Computed properties of CdHg4Se2Te3 (I-4m2)

The starting structure is that of HgTe (F-43m), with 2/5 of the Te replaced by Se and 1/5 of the Hg replaced by Cd in one ordered arrangement.

VASP relaxed the cell in PBEsol, with PBE PAW potentials (Se, Cd, Te, Hg), a 450 eV cutoff, Gaussian smearing of 0.02 eV. That geometry also served for the hybrid B3LYP (VASP). A copy was also relaxed with the machine-learned potential SevenNet-l3i5 and r2SCAN (VASP).

Computing times, on virtual CPUs of a shared Intel Xeon server
Method | k-points | One run
PBEsol (VASP) | 6×6×6 | 3.9 min on 1 CPU
r2SCAN (VASP) | 6×6×6 | 1.8 min on 12 CPUs
B3LYP (VASP) | 3×3×3 | 3.3 min on 8 CPUs
SevenNet-l3i5 | n/a | under 1 s on 1 CPU
One run is the wall time to compute the 10-atom cell from scratch, at fixed geometry with those k-points, plus any analysis of its bands, orbitals and charges, which differs between methods.

Spin-orbit coupling is left out of the properties listed below, though the crystal holds Hg and Te. B3LYP is a global hybrid with parameters that were fitted to molecules.

data_CdHg4Se2Te3
_symmetry_space_group_name_H-M 'I-4m2'
_symmetry_Int_Tables_number 119
_cell_length_a 4.517
_cell_length_b 4.517
_cell_length_c 31.605
_cell_angle_alpha 90
_cell_angle_beta 90
_cell_angle_gamma 90
loop_
_atom_site_label
_atom_site_fract_x
_atom_site_fract_y
_atom_site_fract_z
Se1 0.5 0 0.1513
Cd1 0 0 0.5
Te1 0 0.5 0.25
Te2 0 0.5 0.0524
Hg1 0 0 0.1049
Hg2 0 0 0.3024

Cd has 4 Te at 2.80 Å; Hg has 2 Se at 2.69 and 2 Te at 2.80 Å.

Property | PBEsol | B3LYP | SevenNet-l3i5 | r2SCAN
Band gap (eV) | 0.00 | 0.25 | n/a | 0.00
Formation energy (eV/atom) | −0.202 | n/a | −0.238 | n/a
Volume per atom (Å³) | 32.25 | n/a | 34.39 | 33.11
Bulk modulus (GPa) | 45 | n/a | 37 | 44
Shear modulus (GPa) | 14 | n/a | 12 | 13
Debye temperature from elasticity (K) | 143 | n/a | 134 | 140

It has no band gap in PBEsol.

At 0 K, PBEsol finds no imaginary vibration at the zone centre.